Relaxed structures: ZrSnPtSe6

Biaxial strain was applied to ZrSnPtSe6 in the (0001) plane. Positive strain is tensile. The atoms and the rest of the lattice relaxed, so that the only stress is the imposed one.

ZrSnPtSe6 (R3), -1.6% biaxial strain in the (0001) plane, relaxed in rev-vdW-DF2 (VASP):
{"group": "R3", "cell": {"a": 6.411, "c": 18.557}, "sites": [["Pt", "3a", 0, 0, 0.0004], ["Se", "9b", 0.0077, 0.3184, 0.085], ["Se", "9b", 0.0275, 0.677, 0.5816], ["Sn", "3a", 0, 0, 0.3282], ["Zr", "3a", 0, 0, 0.6718]]}

ZrSnPtSe6 (R3), -0.8% biaxial strain in the (0001) plane, relaxed in rev-vdW-DF2 (VASP):
{"group": "R3", "cell": {"a": 6.463, "c": 18.392}, "sites": [["Pt", "3a", 0, 0, 0.0004], ["Se", "9b", 0.0078, 0.3179, 0.0849], ["Se", "9b", 0.0282, 0.6776, 0.5816], ["Sn", "3a", 0, 0, 0.3279], ["Zr", "3a", 0, 0, 0.6722]]}

ZrSnPtSe6 (R3), +0.8% biaxial strain in the (0001) plane, relaxed in rev-vdW-DF2 (VASP):
{"group": "R3", "cell": {"a": 6.568, "c": 18.044}, "sites": [["Pt", "3a", 0, 0, 0.0003], ["Se", "9b", 0.0075, 0.3167, 0.0847], ["Se", "9b", 0.0292, 0.6786, 0.5817], ["Sn", "3a", 0, 0, 0.3276], ["Zr", "3a", 0, 0, 0.6728]]}

ZrSnPtSe6 (R3), +1.6% biaxial strain in the (0001) plane, relaxed in rev-vdW-DF2 (VASP):
{"group": "R3", "cell": {"a": 6.62, "c": 17.858}, "sites": [["Pt", "3a", 0, 0, 0.0002], ["Se", "9b", 0.0077, 0.3163, 0.0847], ["Se", "9b", 0.03, 0.6795, 0.5817], ["Sn", "3a", 0, 0, 0.3271], ["Zr", "3a", 0, 0, 0.6735]]}

ZrSnPtSe6 (R3), +1.6% biaxial strain in the (0001) plane, other dimensions held, relaxed in rev-vdW-DF2 (VASP):
{"group": "R3", "cell": {"a": 6.62, "c": 18.22}, "sites": [["Pt", "3a", 0, 0, 0.0001], ["Se", "9b", 0.0071, 0.3157, 0.0832], ["Se", "9b", 0.0297, 0.6788, 0.5832], ["Sn", "3a", 0, 0, 0.3274], ["Zr", "3a", 0, 0, 0.6734]]}
